Relaxed structures: RbYIn2Cl6

One point defect at a time was put into RbYIn2Cl6: In vacancy (site 1 of 2); Y interstitial; H interstitial. The perfect cell has 30 atoms. Its lattice was held, and the atoms relaxed.

A neutral In vacancy (site 1 of 2) in RbYIn2Cl6 (R3), 30-atom cell, spin-polarized, relaxed in PBEsol:
29
Lattice="-7.7248 0 0 -3.8624 -6.6899 0 0 0 19.4226" pbc="T T T"
In -7.725 -4.46 1.166
Cl -4.626 -4.345 2.01
Cl -1.649 -1.834 2.01
Cl -5.312 -0.512 2.01
Y -3.862 -2.23 3.34
In 0 0 3.959
Cl -2.805 -3.961 5.045
Cl -5.89 -2.281 5.045
Cl -2.892 -0.449 5.045
Rb -7.725 -4.46 6.384
In -3.862 -2.23 7.322
Cl -9.394 -6.383 8.49
Cl -5.225 -4.944 8.49
Cl -8.556 -2.053 8.49
Y 0 0 9.944
In -7.725 -4.46 10.263
Cl -6.035 -6.451 11.448
Cl -10.294 -4.928 11.448
Cl -6.845 -2.001 11.448
Rb -3.862 -2.23 12.863
Cl -8.385 -6.627 15.258
Cl -5.518 -3.948 15.258
Cl -9.271 -2.805 15.258
Y -7.725 -4.46 16.569
In -3.862 -2.23 16.924
Cl -6.921 -6.326 18.316
Cl -9.742 -4.223 18.316
Cl -6.511 -2.831 18.316
Rb 0 0 19.197

A neutral Y interstitial in RbYIn2Cl6 (R3), 30-atom cell, spin-polarized, relaxed in PBEsol:
31
Lattice="-7.7248 0 0 -3.8624 -6.6899 0 0 0 19.4226" pbc="T T T"
In -8.012 -4.591 0.87
Cl -3.493 -3.939 1.861
Cl -2.093 -0.554 1.993
Cl -5.982 -0.397 2.221
Y -4.06 -1.833 3.594
Y -4.372 -5.78 3.689
Cl -6.155 -3.668 3.679
Cl -2.548 -0.236 5.14
Cl -3.198 -3.828 5.192
In -6.45 -0.897 5.569
Rb -7.949 -4.288 6.292
In -4.409 -2.121 7.505
Cl -9.744 -6.141 8.251
Cl -5.603 -4.965 8.434
Cl -8.701 -2.088 8.552
Y -4.111 -6.627 9.761
In -7.9 -4.339 10.38
Cl -3.034 -4.886 11.461
Cl -6.823 -1.661 11.456
Cl -6.036 -6.607 11.572
Rb -3.994 -2.187 12.731
In -3.968 -6.638 13.697
Cl -8.651 -6.48 14.884
Cl -5.634 -4.105 14.899
Cl -9.202 -2.658 14.906
Y -7.836 -4.421 16.244
In -4.007 -2.202 16.736
Cl -9.877 -4.342 17.94
Cl -6.97 -6.241 17.994
Cl -6.742 -2.79 18.041
Rb -3.981 -6.675 18.916

A neutral H interstitial in RbYIn2Cl6 (R3), 30-atom cell, spin-polarized, relaxed in PBEsol:
31
Lattice="-7.7248 0 0 -3.8624 -6.6899 0 0 0 19.4226" pbc="T T T"
Rb -7.418 -0.041 0.128
In -7.048 -4.556 1.17
Cl -4.32 -3.286 1.368
Cl -8.968 -6.527 2.456
H -5.659 -5.561 2.54
Cl -1.352 -2.019 2.554
Y -3.871 -1.906 3.468
In -4.406 -6.366 3.77
Cl -6.005 -1.929 5.039
Cl -3.313 -3.969 5.055
Cl -2.689 -0.38 5.347
Rb -8.006 -4.26 6.128
In -4.189 -2.188 7.503
Cl -9.53 -6.242 8.373
Cl -5.432 -4.95 8.461
Cl -8.679 -2.089 8.508
Y -3.961 -6.671 9.81
In -7.795 -4.433 10.404
Cl -6.582 -1.725 11.376
Cl -2.974 -4.889 11.503
Cl -2.054 -0.077 11.584
Rb -3.866 -2.264 13.077
In -7.665 -0.07 13.805
Cl -8.938 -2.839 15.067
Cl -8.449 -6.637 15.249
Cl -5.301 -4.338 15.183
Y -7.568 -4.53 16.504
In -3.651 -2.358 17.193
Cl -6.551 -2.651 18.05
Cl -6.458 -6.218 18.308
Cl -9.507 -4.492 18.265
